Relaxed structures: Sc3AlN4

One point defect at a time was put into Sc3AlN4: N vacancy (site 4 of 6); Sc-on-Al antisite. The perfect cell has 32 atoms. Its lattice was held, and the atoms relaxed.

Sc3AlN4 (P2/m), relaxed in r2SCAN:
{"group": "P2/m", "cell": {"a": 5.406, "b": 3.111, "c": 10.312, "beta": 99.85}, "sites": [["Al", "2n", 0.1212, 0.5, 0.8739], ["N", "1a", 0, 0, 0], ["N", "1e", 0.5, 0.5, 0], ["N", "1f", 0, 0.5, 0.5], ["N", "1g", 0.5, 0, 0.5], ["N", "2m", 0.2412, 0, 0.761], ["N", "2n", 0.2399, 0.5, 0.2445], ["Sc", "2m", 0.1238, 0, 0.3719], ["Sc", "2m", 0.3687, 0, 0.1187], ["Sc", "2n", 0.3748, 0.5, 0.63]]}

Sc3AlN4 (P2/m), relaxed in PBEsol:
{"group": "P2/m", "cell": {"a": 5.378, "b": 3.095, "c": 10.257, "beta": 99.8}, "sites": [["Al", "2n", 0.1221, 0.5, 0.8743], ["N", "1a", 0, 0, 0], ["N", "1e", 0.5, 0.5, 0], ["N", "1f", 0, 0.5, 0.5], ["N", "1g", 0.5, 0, 0.5], ["N", "2m", 0.2417, 0, 0.7604], ["N", "2n", 0.2416, 0.5, 0.245], ["Sc", "2m", 0.1242, 0, 0.3723], ["Sc", "2m", 0.3692, 0, 0.1194], ["Sc", "2n", 0.3747, 0.5, 0.6299]]}

Sc3AlN4 (P2/m), relaxed in r2SCAN+D3(BJ):
{"group": "P2/m", "cell": {"a": 5.384, "b": 3.099, "c": 10.272, "beta": 99.85}, "sites": [["Al", "2n", 0.1215, 0.5, 0.8742], ["N", "1a", 0, 0, 0], ["N", "1e", 0.5, 0.5, 0], ["N", "1f", 0, 0.5, 0.5], ["N", "1g", 0.5, 0, 0.5], ["N", "2m", 0.2413, 0, 0.7611], ["N", "2n", 0.2399, 0.5, 0.2445], ["Sc", "2m", 0.1238, 0, 0.3719], ["Sc", "2m", 0.3689, 0, 0.1189], ["Sc", "2n", 0.3748, 0.5, 0.6301]]}

A neutral N vacancy (site 4 of 6) in Sc3AlN4 (P2/m), 32-atom cell, relaxed in r2SCAN:
31
Lattice="0 -6.2214 0 5.4059 -3.1107 0.0101 -1.7829 3.1107 10.1567" pbc="T T T"
N 5.298 -6.221 0.114
Sc 1.812 -6.221 1.23
Sc 1.78 -3.111 1.197
Al 4.614 -7.758 1.359
Al 4.614 -4.684 1.359
N 3.682 -6.221 2.422
N 3.703 -3.111 2.384
N 0.877 -4.67 2.48
N 0.877 -1.552 2.48
Sc 2.743 -4.667 3.763
Sc 0.023 -3.111 3.79
Sc 2.743 -1.554 3.763
Sc 0.031 0 3.808
N 1.83 -6.221 5.085
N -0.868 -4.67 5.087
N 1.843 -3.111 5.091
N -0.868 -1.551 5.087
Sc 0.942 -4.622 6.347
Sc 0.942 -1.6 6.347
Sc 3.626 -6.221 6.377
Sc 3.624 -3.111 6.381
N 2.79 -4.659 7.71
N -0.053 -3.111 7.702
N 2.79 -1.562 7.71
Sc 1.834 -3.111 8.946
Al -0.946 -1.686 8.939
Al -0.946 1.686 8.939
Sc 1.812 0 8.973
N 0.747 -1.54 10.035
N 0.747 1.54 10.035
N 3.591 0 10.161

A neutral N vacancy (site 4 of 6) in Sc3AlN4 (P2/m), 32-atom cell, relaxed in PBEsol:
31
Lattice="0 -6.1901 0 5.3777 -3.0951 0.0125 -1.769 3.0951 10.1031" pbc="T T T"
N 5.351 -3.095 0.012
N 5.309 -6.19 0.071
Sc 1.799 -6.19 1.233
Sc 1.775 -3.095 1.208
Al 4.559 -7.727 1.333
Al 4.559 -4.654 1.333
N 3.661 -6.19 2.411
N 3.672 -3.095 2.392
N 0.873 -4.645 2.47
N 0.873 -1.545 2.47
Sc 2.727 -4.644 3.745
Sc 2.727 -1.546 3.745
Sc 0.02 -3.095 3.766
Sc 0.028 0 3.787
N 1.817 -6.19 5.062
N -0.865 -4.647 5.061
N 1.83 -3.095 5.068
N -0.865 -1.543 5.061
Sc 3.607 -6.19 6.344
Sc 0.936 -4.598 6.314
Sc 3.599 -3.095 6.34
Sc 0.936 -1.592 6.314
N 2.765 -4.637 7.659
N -0.043 -3.095 7.664
N 2.765 -1.554 7.659
Sc 1.821 -3.095 8.89
Al -0.934 -1.643 8.899
Sc 1.825 0 8.925
Al -0.934 1.643 8.899
N 0.796 -1.534 10.015
N 0.796 1.534 10.015

A neutral N vacancy (site 4 of 6) in Sc3AlN4 (P2/m), 32-atom cell, relaxed in r2SCAN+D3(BJ):
31
Lattice="0 -6.1974 0 5.3841 -3.0987 0.0098 -1.7763 3.0987 10.1174" pbc="T T T"
N 5.293 -6.197 0.093
Sc 1.804 -6.197 1.228
Sc 1.775 -3.099 1.197
Al 4.585 -7.733 1.344
Al 4.585 -4.662 1.344
N 3.669 -6.197 2.406
N 3.684 -3.099 2.377
N 0.87 -4.651 2.469
N 0.87 -1.546 2.469
Sc 2.731 -4.649 3.748
Sc 2.731 -1.549 3.748
Sc 0.021 -3.099 3.773
Sc 0.029 0 3.792
N 1.821 -6.197 5.066
N -0.866 -4.652 5.068
N 1.834 -3.099 5.071
N -0.866 -1.545 5.068
Sc 0.936 -4.605 6.326
Sc 0.936 -1.593 6.326
Sc 3.611 -6.197 6.353
Sc 3.61 -3.099 6.357
N 2.777 -4.642 7.679
N -0.053 -3.099 7.677
N 2.777 -1.556 7.679
Sc 1.822 -3.099 8.908
Al -0.944 -1.666 8.91
Sc 1.806 0 8.934
Al -0.944 1.666 8.91
N 0.759 -1.535 10.006
N 0.759 1.535 10.006
N 3.575 0 10.125

A neutral Sc-on-Al antisite in Sc3AlN4 (P2/m), 32-atom cell, relaxed in r2SCAN:
32
Lattice="0 -6.2214 0 5.4059 -3.1107 0.0101 -1.7829 3.1107 10.1567" pbc="T T T"
N 2.728 -7.777 0.038
N 2.702 -4.666 0.009
N 5.374 -9.266 0.058
N 5.374 -6.288 0.058
Al 4.528 -7.777 1.242
Sc 1.792 -6.204 1.244
Sc 1.792 -3.128 1.244
Al 4.505 -4.666 1.326
N 3.672 -6.214 2.444
N 3.672 -3.119 2.444
N 0.878 -4.666 2.506
N 0.859 -1.555 2.486
Sc 2.722 -4.666 3.777
Sc 0.007 -3.113 3.774
Sc 2.728 -1.555 3.76
Sc 0.007 0.003 3.774
N 1.819 -6.218 5.07
N -0.89 -4.666 5.072
N 4.513 -4.666 5.077
N 1.819 -3.114 5.07
Sc 3.618 -6.217 6.373
Sc 0.912 -4.666 6.381
Sc 3.618 -3.115 6.373
Sc 0.907 -1.555 6.371
N 2.72 -1.555 7.649
N 2.765 -4.666 7.677
N -0.022 -3.071 7.684
N -0.022 -0.04 7.684
Sc 1.828 -3.11 8.947
Al -0.901 -1.555 8.865
Sc 1.828 -0.001 8.947
Sc -0.906 1.555 8.943

A neutral Sc-on-Al antisite in Sc3AlN4 (P2/m), 32-atom cell, relaxed in PBEsol:
32
Lattice="0 -6.1901 0 5.3777 -3.0951 0.0125 -1.769 3.0951 10.1031" pbc="T T T"
N 2.707 -7.738 0.035
N 5.343 -9.226 0.061
N 5.343 -6.249 0.061
Al 4.499 -7.738 1.245
Sc 1.784 -6.175 1.242
Sc 1.784 -3.11 1.242
Al 4.487 -4.643 1.31
N 3.651 -6.184 2.437
N 3.651 -3.101 2.437
N 0.881 -4.643 2.498
N 0.864 -1.548 2.48
Sc 2.716 -1.548 3.744
Sc 2.711 -4.643 3.757
Sc 0.011 -3.097 3.759
Sc 0.011 0.002 3.759
N 1.812 -6.187 5.045
N -0.883 -4.643 5.044
N 1.812 -3.098 5.045
N 4.493 -4.643 5.054
Sc 3.602 -6.186 6.339
Sc 0.911 -4.643 6.35
Sc 3.602 -3.099 6.339
Sc 0.906 -1.548 6.336
N 2.748 -4.643 7.635
N -0.015 -3.061 7.638
N 2.708 -1.548 7.611
N -0.015 -0.034 7.638
Al -0.886 -1.548 8.826
Sc 1.82 -3.095 8.895
Sc 1.82 0 8.895
Sc -0.897 1.548 8.895
N 0.908 -1.548 10.107

A neutral Sc-on-Al antisite in Sc3AlN4 (P2/m), 32-atom cell, relaxed in r2SCAN+D3(BJ):
32
Lattice="0 -6.1974 0 5.3841 -3.0987 0.0098 -1.7763 3.0987 10.1174" pbc="T T T"
N 2.718 -7.747 0.038
N 2.695 -4.648 0.012
N 5.353 -9.229 0.057
N 5.353 -6.264 0.057
Al 4.508 -7.747 1.239
Sc 1.785 -6.181 1.24
Sc 1.785 -3.115 1.24
Al 4.485 -4.648 1.315
N 3.657 -6.19 2.433
N 3.657 -3.106 2.433
N 0.873 -4.648 2.496
N 0.855 -1.549 2.476
Sc 2.717 -1.549 3.744
Sc 2.71 -4.648 3.76
Sc 0.006 -3.101 3.759
Sc 0.006 0.002 3.759
N 1.811 -6.194 5.051
N -0.886 -4.648 5.052
N 4.494 -4.648 5.056
N 1.811 -3.102 5.051
Sc 3.603 -6.193 6.348
Sc 3.603 -3.103 6.348
Sc 0.903 -1.549 6.346
Sc 0.908 -4.648 6.358
N 2.754 -4.648 7.647
N 2.708 -1.549 7.619
N -0.022 -3.059 7.656
N -0.022 -0.04 7.656
Al -0.9 -1.549 8.834
Sc 1.819 -3.098 8.911
Sc 1.819 -0.001 8.911
Sc -0.903 1.549 8.91
